Crystal record: CsKBa2Sb2 (P-3m1)

This crystal was modelled from KBaSb (P63/mmc) by making a 1 + 1 superlattice of K and Cs (0001) planes (on the ordered crystal's own axes).

Method
HSE06: hybrid DFT (our DFT code), gave the structure
r2SCAN: meta-GGA DFT (our DFT code), relaxed for itself
PET-OMAD-S+D3(BJ): machine-learned potential, relaxed for itself

Computing times, on virtual CPUs of a shared AMD EPYC server
Method | k-points | One run
HSE06 (our DFT code) | 5×5×3 | 38 s on 2 CPUs
HSE06 (VASP) | 3×3×2 | not given
r2SCAN (our DFT code) | 5×5×3 | 27 s on 1 CPU
LMBJ (VASP) | 5×5×3 | not given
TPSS (VASP) | 5×5×3 | not given
HSEsol (our DFT code) | 3×3×2 | 46 s on 1 CPU
PET-OMAD-S+D3(BJ) | n/a | under 1 s on 1 CPU
One run is the wall time to compute the 6-atom cell from scratch, at fixed geometry with those k-points, plus any analysis of its bands, orbitals and charges, which differs between methods. Semilocal runs correct the energies, forces and stresses of HSE06 (VASP) and HSEsol (our DFT code) for a coarse k-mesh, and a single run's time leaves them out.

Spin-orbit coupling is left out of the properties listed below, though the crystal holds Sb.

Structure
The crystal is trigonal (P-3m1). Its primitive cell in extended XYZ format, in Å:
6
Lattice="6.1134 0 0 -3.0567 5.2944 0 0 0 7.5831" pbc="T T T"
Cs 0 0 0
K 0 0 3.792
Sb 0 3.53 5.616
Sb 3.057 1.765 1.967
Ba 0 3.53 1.966
Ba 3.057 1.765 5.617

Properties
Band gap (eV): HSE06 gives 0.87, r2SCAN gives 0.72
Formation energy (eV/atom): HSE06 gives −0.906, r2SCAN gives −1.001, PET-OMAD-S+D3(BJ) gives −0.863
Volume per atom (Å³): HSE06 gives 40.91, r2SCAN gives 40.91, PET-OMAD-S+D3(BJ) gives 36.45
Bulk modulus (GPa): HSE06 gives 22, r2SCAN gives 23, PET-OMAD-S+D3(BJ) gives 27
Harmonic-mean electron mass (m_e): r2SCAN gives 0.396
Harmonic-mean hole mass (m_e): r2SCAN gives 0.21

In HSE06 the gap is indirect; the valence edge is mainly Sb p. PBEsol in our DFT code disagrees on the band gap, giving 0.28 eV. LDA in the program Quantum ESPRESSO disagrees on the band gap, giving 0.30 eV.

Stability
At 0 K, PBEsol in our DFT code finds no imaginary vibration at the zone centre.